Computed properties of EuPd2Si2 (P4/nmm)

This crystal was modelled from SrPd2Sn2 (P4/nmm) by replacing Sn by Si, then replacing Sr by Eu.

Structure relaxed by PBEsol in our DFT code. Relaxed separately: the hybrid HSE06 (our DFT code).

Computing times, on virtual CPUs of a shared AMD EPYC server
Method | k-points | One run
PBEsol (our DFT code) | 8×8×4 | 1.9 min on 1 CPU
r2SCAN (our DFT code) | 8×8×4 | 1.7 min on 1 CPU
MS-B86bl (VASP) | 8×8×4 | not given
r2SCAN+SOC (VASP) | 8×8×4 | not given
HSE06 (our DFT code) | 8×8×4 | 67 s on 16 CPUs
HSEsol (our DFT code) | 8×8×4 | 82 s on 16 CPUs
One run is the wall time to compute the 10-atom cell from scratch, at fixed geometry with those k-points, plus any analysis of its bands, orbitals and charges, which differs between methods.

PBEsol: This metal's shear constants change too much with the k-mesh or smearing to give. PBEsol: Without U the 4f levels lie too near the Fermi level. HSE06: An open 4f shell can settle in one of several states, which need not be the lowest. HSE06 tends to make a metal's bands too wide and its moments too large, so a GGA is often nearer to measurement. Bulk EuPd2Si2 was computed with parallel spins. At its relaxed geometry under PBEsol, the lower of two antiparallel starts ends within 15 meV per magnetic atom, so the true order is left open.

The crystal is tetragonal (P4/nmm). Its primitive cell in fractional coordinates:
a, b, c = 4.201, 4.201, 9.84 Å; α, β, γ = 90°, 90°, 90°
Eu 0.5 0 0.2551
Eu 0 0.5 0.7449
Pd 0 0 0
Pd 0.5 0.5 0
Pd 0.5 0 0.6245
Pd 0 0.5 0.3755
Si 0 0 0.5
Si 0.5 0.5 0.5
Si 0.5 0 0.8708
Si 0 0.5 0.1292

At 0 K, PBEsol finds no imaginary vibration at the zone centre.

Formation energy (eV/atom): PBEsol gives −0.889, HSE06 gives −0.829
Spin moment per atom (μB): PBEsol gives 1.36, HSE06 gives 1.42
Volume per atom (Å³): PBEsol gives 17.37, HSE06 gives 18.08
Bulk modulus (GPa): PBEsol gives 124, HSE06 gives 106

It has no band gap in PBEsol, and the states at the Fermi level are mainly Eu f. It has none in HSE06 or HSEsol either.

A sample of this composition has been made, with a cell that fits I4/mmm (Kliemt et al., 2022).